Relaxed structures: NiGe

In NiGe, every Ge atom was replaced by Al or Si. Each began in the structure of NiGe, and the atoms and the lattice relaxed within its symmetry.

NiGe (P213), relaxed in HSEsol (our DFT code):
{"group": "P2_13", "cell": {"a": 4.618}, "sites": [["Ge", "4a", 0.0925, 0.5925, 0.9075], ["Ni", "4a", 0.1114, 0.1114, 0.1114]]}

NiAl (P213), relaxed in HSEsol (our DFT code):
{"group": "P2_13", "cell": {"a": 4.543}, "sites": [["Al", "4a", 0.0933, 0.5933, 0.9067], ["Ni", "4a", 0.1047, 0.1047, 0.1047]]}

NiSi (P213), held on the lattice of NiGe, relaxed in r2SCAN (our DFT code):
{"group": "P2_13", "cell": {"a": 4.672}, "sites": [["Ni", "4a", 0.1125, 0.1125, 0.1125], ["Si", "4a", 0.0939, 0.5939, 0.9061]]}

NiSi (P213), held on the lattice of NiGe, relaxed in PBEsol (our DFT code):
{"group": "P2_13", "cell": {"a": 4.658}, "sites": [["Ni", "4a", 0.1076, 0.1076, 0.1076], ["Si", "4a", 0.0944, 0.5944, 0.9056]]}

NiSi (P213), held on the lattice of NiGe, relaxed in LDA (VASP):
{"group": "P2_13", "cell": {"a": 4.618}, "sites": [["Ni", "4a", 0.1071, 0.1071, 0.1071], ["Si", "4a", 0.0943, 0.5943, 0.9057]]}

NiSi (P213), held on the lattice of NiGe, relaxed in HSE06 (our DFT code):
{"group": "P2_13", "cell": {"a": 4.666}, "sites": [["Ni", "4a", 0.1235, 0.1235, 0.1235], ["Si", "4a", 0.0913, 0.5913, 0.9087]]}

NiSi (P213), held on the lattice of NiGe, relaxed in HSEsol (our DFT code):
{"group": "P2_13", "cell": {"a": 4.619}, "sites": [["Ni", "4a", 0.1177, 0.1177, 0.1177], ["Si", "4a", 0.093, 0.593, 0.907]]}
